ZrTi2Pd3Zn6 (Imm2)

This crystal was modelled from TiPdZn2 (F-43m) by replacing 33.3% of the Ti by Zr in an ordered pattern.

Method
We optimised the atoms and lattice with plane-wave r2SCAN, keeping the symmetry. For comparison we relaxed it with the hybrid HSE06, PBEsol and the machine-learned potential SevenNet-0.

Computing times, on virtual CPUs of a shared AMD EPYC server
Method | k-points | One run
r2SCAN | 7×7×7 | 3.2 min on 1 CPU
PBEsol | 7×7×7 | 2 min on 1 CPU
r2SCAN+D3(BJ) | 7×7×7 | 2 min on 2 CPUs
HSE06 | 7×7×7 | 95 s on 12 CPUs
SevenNet-0 | n/a | under 1 s on 1 CPU
One run is the wall time to compute the 12-atom cell from scratch, at fixed geometry with those k-points, plus any analysis of its bands, orbitals and charges, which differs between methods.

HSE06 tends to make a metal's bands too wide and its moments too large, so a GGA is often nearer to measurement. The density of states is a broadened average over interpolated bands, and can be 20% or more from the value at the Fermi level itself.

Structure
The crystal is orthorhombic (Imm2). Its primitive cell in fractional coordinates:
a, b, c = 4.385, 6.252, 7.602 Å; α, β, γ = 114.28°, 106.77°, 90°
Zr 0 0.9997 0
Ti 0.3318 0.3321 0.6635
Ti 0.6682 0.6686 0.3365
Zn 0.6616 0.1627 0.3231
Zn 0 0.4982 0
Zn 0.3384 0.8396 0.6769
Zn 0.8273 0.5658 0.6545
Zn 0.1727 0.9113 0.3455
Zn 0.5 0.2715 0
Pd 0.5 0.7316 0
Pd 0.8278 0.0872 0.6556
Pd 0.1722 0.4316 0.3444

Stability
At 0 K, r2SCAN finds no imaginary vibration at the zone centre, though SevenNet-0 finds it unstable, with imaginary vibration at the zone centre (down to 36i cm⁻¹).

Properties
Property | r2SCAN | HSE06 | PBEsol | SevenNet-0
Formation energy (eV/atom) | −0.443 | −0.479 | −0.436 | −0.445
Volume per atom (Å³) | 15.02 | 15.21 | 14.74 | 15.51
Bulk modulus (GPa) | n/a | n/a | 143 | n/a
Density of states within 0.4 eV of E_F (states/eV per atom) | 0.45 | 0.37 | 0.47 | n/a
Shear modulus (GPa) | n/a | n/a | 36 | n/a
Debye temperature from elasticity (K) | n/a | n/a | 284 | n/a

It has no band gap in r2SCAN. It has none in HSE06 either.